Relaxed structures: SiO2

One point defect at a time was put into SiO2: O vacancy (site 3 of 3); Al interstitial. The perfect cell has 36 atoms. Its lattice was held, and the atoms relaxed.

SiO2 (P43212), relaxed in r2SCAN+D3(BJ)-ATM:
{"group": "P4_32_12", "cell": {"a": 7.519, "c": 8.404}, "sites": [["O", "8b", 0.0668, 0.3709, 0.4223], ["O", "8b", 0.1131, 0.8812, 0.4445], ["O", "8b", 0.134, 0.2158, 0.1486], ["Si", "4a", 0.0893, 0.0893, 0], ["Si", "8b", 0.1165, 0.6794, 0.0105]]}

A neutral O vacancy (site 3 of 3) in SiO2 (P43212), 36-atom cell, relaxed in PBEsol:
35
Lattice="7.5143 0 0 0 7.5143 0 0 0 9.1629" pbc="T T T"
Si 0.674 0.633 0.283
Si 5.041 0.974 0.296
O 0.912 6.518 0.474
O 0.885 3.862 0.86
O 4.863 2.426 1.011
O 4.525 7.286 1.261
Si 1.139 2.543 1.801
O 4.305 4.781 2.076
Si 4.2 3.173 2.293
O 2.657 2.666 2.414
Si 4.623 6.303 2.546
O 0.11 2.673 3.064
O 6.128 6.423 3.173
O 5.022 2.78 3.644
O 3.523 6.788 3.633
Si 6.516 2.509 4.241
O 0.992 6.7 4.303
Si 6.912 6.942 4.508
O 6.598 0.989 4.796
Si 2.509 6.61 4.881
O 6.778 3.519 5.492
O 2.765 5.159 5.569
O 6.371 6.128 5.793
O 2.784 0.274 5.949
Si 6.354 4.694 6.548
O 2.879 2.786 6.665
Si 3.251 4.345 6.892
O 4.853 4.464 7.12
Si 2.851 1.266 7.22
O 7.384 4.78 7.795
O 4.183 0.936 8.087
O 1.519 1.084 8.125
O 2.488 4.944 8.2
Si 1.023 5.044 8.916
O 6.604 0.799 9.092

A neutral O vacancy (site 3 of 3) in SiO2 (P43212), 36-atom cell, relaxed in r2SCAN+D3(BJ)-ATM:
35
Lattice="7.5193 0 0 0 7.5193 0 0 0 8.4041" pbc="T T T"
Si 5.216 0.943 0.022
Si 0.927 5.15 0.017
Si 0.791 0.708 0.34
O 4.676 7.067 0.646
O 0.943 6.63 0.697
O 4.958 2.191 1.015
O 1.006 3.97 1.11
O 4.32 4.652 1.716
Si 1.224 2.553 1.882
Si 4.589 6.217 2.017
Si 4.28 3.095 2.164
O 2.769 2.572 2.4
O 6.003 6.415 2.784
O 3.364 6.825 2.88
O 0.247 2.606 3.173
O 5.132 2.92 3.528
O 0.888 6.753 3.773
Si 6.83 6.864 4.097
Si 6.526 2.417 4.187
Si 2.445 6.692 4.196
O 6.434 0.846 4.534
O 2.794 5.277 4.895
O 2.772 0.403 5.174
O 6.431 5.902 5.309
O 6.74 3.285 5.535
O 2.728 2.899 5.96
Si 3.103 4.44 6.242
Si 6.221 4.636 6.273
Si 2.944 1.375 6.436
O 4.659 4.536 6.654
O 4.433 1.192 7.04
O 2.207 5.05 7.436
O 1.84 1.026 7.553
O 7.07 4.898 7.611
O 6.803 0.889 8.151
